Magnetic moments of Gd3WO6Cl3 (P63/m)

The starting structure is Materials Project mp-1212679.

Method
VASP relaxed the atoms and the lattice in PBE+U, with PBE PAW potentials (O, Cl, Gd, W_sv), a 520 eV cutoff, Gaussian smearing of 0.05 eV, U = 6.2 eV on W d, U = 6 eV on Gd f and 3×3×4 k-points along the computed cell's own vectors. The spins are collinear and spin–orbit coupling is left out, so no moment has an orbital part. An atom's moment is the part within a sphere round it, so the atoms' moments needn't add up to the cell's. In a test, a search of spin orders like the one below ended with antiparallel spins for three in four known antiferromagnets, and with parallel ones for seven in eight ferromagnets.

Computing times, on virtual CPUs of a shared Intel Xeon server
Method | k-points | Work | Runs | Total CPU time
PBE+U (VASP) | 3×3×4 | 1 cell of 26 atoms, relaxed | 4 | 6 h
A total includes any relaxation, mostly from another method's geometry, and further runs for band edges, spin states, other properties or references, whose cells and meshes can differ.

The PBE+U formation energy is against the pure elements, each relaxed by the same method but with no U on W. It includes the fitted corrections of Wang et al. (2021) that the Materials Project uses: −0.687 eV for each O, −0.614 eV for each Cl and −4.438 eV for each W. In a test on known compounds, such values lay typically 0.05 eV per atom from measured enthalpies, and over 0.18 in one case of ten. It doesn't show whether the crystal is stable against other compounds.

Structure
The crystal is hexagonal (P63/m). Its 26-atom cell in fractional coordinates:
a, b, c = 9.244, 9.244, 5.34 Å; α, β, γ = 90°, 90°, 120°
O 0.5226 0.3656 0.5147
O 0.4774 0.6344 0.4853
O 0.6344 0.157 0.5147
O 0.4774 0.6344 0.0147
O 0.3656 0.843 0.4853
O 0.5226 0.3656 0.9853
O 0.843 0.4774 0.5147
O 0.3656 0.843 0.0147
O 0.157 0.5226 0.4853
O 0.6344 0.157 0.9853
O 0.157 0.5226 0.0147
O 0.843 0.4774 0.9853
Cl 0.2412 0.049 0.75
Cl 0.7588 0.951 0.25
Cl 0.951 0.1922 0.75
Cl 0.049 0.8078 0.25
Cl 0.8078 0.7588 0.75
Cl 0.1922 0.2412 0.25
Gd 0.0884 0.6829 0.75
Gd 0.9116 0.3171 0.25
Gd 0.3171 0.4055 0.75
Gd 0.6829 0.5945 0.25
Gd 0.5945 0.9116 0.75
Gd 0.4055 0.0884 0.25
W 0.6667 0.3333 0.75
W 0.3333 0.6667 0.25

Spin moments in μB, in the same order of atoms:
PBE+U: −0.02 −0.02 −0.02 −0.02 −0.02 −0.02 −0.02 −0.02 −0.02 −0.02 −0.02 −0.02 −0.02 −0.02 −0.02 −0.02 −0.02 −0.02 6.84 6.84 6.84 6.84 6.84 6.84 0.00 0.00

Results
Net spin moment of the 26-atom cell: PBE+U gives 42.00 μB
Formation energy: PBE+U gives −3.094 eV/atom
Volume: PBE+U gives 15.20 Å³ per atom

In PBE+U the state given has parallel spins, and a gap at the computed k-points. Its spins started with sizes of 7 μB on Gd and 0.6 μB on W. The crystal was first relaxed from a start with parallel spins, and two other patterns of signs were then tried at that geometry. The first state is the one given. The nearest other had antiparallel spins that cancel, and lay within 1 meV per atom of Gd of it, above or below. So small a difference leaves the true order open. The relaxation kept the symmetry of the atoms and their starting spins. Any distortions of under 0.02 Å were then averaged out.

Experiment
The measured lattice constant a is 9.126 Å (Dorn et al., 2017), while PBE+U gives 9.244 Å. The measured lattice constant c is 5.2666 Å (Dorn et al., 2017), while PBE+U gives 5.340 Å.